Orthorhombic TiRhCu2Ni2 from first principles

This crystal was built from TiRhCu4 (F-43m) by making a 1 + 1 superlattice of Cu and Ni (001) planes.

Structure relaxed by r2SCAN in our DFT code. Also run on that structure: RPA@r2SCAN (VASP). Relaxed separately: the hybrid HSE06 (our DFT code) and the machine-learned potential PET-OMat-S.

Computing times, on virtual CPUs of a shared AMD EPYC server
Method | k-points | One run
r2SCAN (our DFT code) | 10×10×10 | 2.3 min on 1 CPU
r2SCAN+rVV10 (our DFT code) | 10×10×10 | 71 s on 1 CPU
HISS (our DFT code) | 10×10×10 | 1.7 min on 12 CPUs
HSE06 (our DFT code) | 10×10×10 | 2.2 min on 12 CPUs
RPA@r2SCAN (VASP) | n/a | not given
PET-OMat-S | n/a | under 1 s on 1 CPU
One run is the wall time to compute the 6-atom cell from scratch, at fixed geometry with those k-points, plus any analysis of its bands, orbitals and charges, which differs between methods. The RPA's time for a cell covers about twenty starts of its program, on the primitive cell and several k-meshes, which count as one run.

The properties listed below are for a state with no moment on Ni. The RPA's numerical error is about 5 meV per atom in a crystal with a clear gap and 15 in one without, or at times three times that, so it doesn't resolve smaller differences. Its formation energies count from magnetic elements whose own energies can be 0.1 to 0.2 eV per atom off. HSE06 tends to make a metal's bands too wide and its moments too large, so a GGA is often nearer to measurement. The density of states is a broadened average over interpolated bands, and can be 20% or more from the value at the Fermi level itself. A review of the runs doubts the density of states, as the average over energy may be far from the value at the Fermi level itself, and can even change the other way.

The crystal is orthorhombic, Imm2 (No. 44), with a = 4.658 Å, b = 4.717 Å, c = 6.622 Å. Its sites are Ti 2a (0, 0, 0.007); Ni 4d (0, 0.250, 0.373); Cu 4c (0.249, 0, 0.624); Rh 2b (1/2, 0, 0.248).

Property | r2SCAN | HSE06 | RPA@r2SCAN | PET-OMat-S
Formation energy (eV/atom) | −0.226 | −0.153 | −0.206 | −0.210
Volume per atom (Å³) | 12.12 | 12.20 | n/a | 12.41
Bulk modulus (GPa) | 205 | 189 | n/a | 185
Density of states within 0.4 eV of E_F (states/eV per atom) | 0.87 | 0.49 | n/a | n/a
Shear modulus (GPa) | 88 | 75 | n/a | 79
Debye temperature from elasticity (K) | 454 | 419 | n/a | 431

It has no band gap in r2SCAN. It has none in HISS or HSE06 either.

At 0 K, PBEsol in our DFT code finds no imaginary vibration at the zone centre.